Relaxed structures: GeSi4C5

Biaxial strain was applied to GeSi4C5 in the (0001) plane. Positive strain is tensile. Indices refer to the conventional cell of the ordered crystal (R3m). The atoms and the rest of the lattice relaxed, so that the only stress is the imposed one.

GeSi4C5 (R3m), -1.5% biaxial strain in the (0001) plane, relaxed in PBE (VASP):
{"group": "R3m", "cell": {"a": 3.078, "c": 38.518}, "sites": [["C", "3a", 0, 0, 0.1344], ["C", "3a", 0, 0, 0.4022], ["C", "3a", 0, 0, 0.5991], ["C", "3a", 0, 0, 0.8668], ["C", "3a", 0, 0, 0.9981], ["Ge", "3a", 0, 0, 0.05], ["Si", "3a", 0, 0, 0.1836], ["Si", "3a", 0, 0, 0.4512], ["Si", "3a", 0, 0, 0.6485], ["Si", "3a", 0, 0, 0.916]]}

GeSi4C5 (R3m), +1.5% biaxial strain in the (0001) plane, relaxed in PBE (VASP):
{"group": "R3m", "cell": {"a": 3.172, "c": 38.297}, "sites": [["C", "3a", 0, 0, 0.002], ["C", "3a", 0, 0, 0.1334], ["C", "3a", 0, 0, 0.4011], ["C", "3a", 0, 0, 0.5981], ["C", "3a", 0, 0, 0.8658], ["Ge", "3a", 0, 0, 0.9497], ["Si", "3a", 0, 0, 0.0838], ["Si", "3a", 0, 0, 0.3513], ["Si", "3a", 0, 0, 0.5486], ["Si", "3a", 0, 0, 0.8162]]}

GeSi4C5 (R3m), +3% biaxial strain in the (0001) plane, relaxed in PBE (VASP):
{"group": "R3m", "cell": {"a": 3.219, "c": 38.199}, "sites": [["C", "3a", 0, 0, 0.1341], ["C", "3a", 0, 0, 0.4018], ["C", "3a", 0, 0, 0.5988], ["C", "3a", 0, 0, 0.8665], ["C", "3a", 0, 0, 0.9979], ["Ge", "3a", 0, 0, 0.0505], ["Si", "3a", 0, 0, 0.1839], ["Si", "3a", 0, 0, 0.4515], ["Si", "3a", 0, 0, 0.6488], ["Si", "3a", 0, 0, 0.9163]]}

GeSi4C5 (R3m), +3% biaxial strain in the (0001) plane, other dimensions held, relaxed in PBE (VASP):
{"group": "R3m", "cell": {"a": 3.219, "c": 38.403}, "sites": [["C", "3a", 0, 0, 0.1341], ["C", "3a", 0, 0, 0.4018], ["C", "3a", 0, 0, 0.5988], ["C", "3a", 0, 0, 0.8665], ["C", "3a", 0, 0, 0.9979], ["Ge", "3a", 0, 0, 0.0504], ["Si", "3a", 0, 0, 0.1839], ["Si", "3a", 0, 0, 0.4514], ["Si", "3a", 0, 0, 0.6488], ["Si", "3a", 0, 0, 0.9163]]}
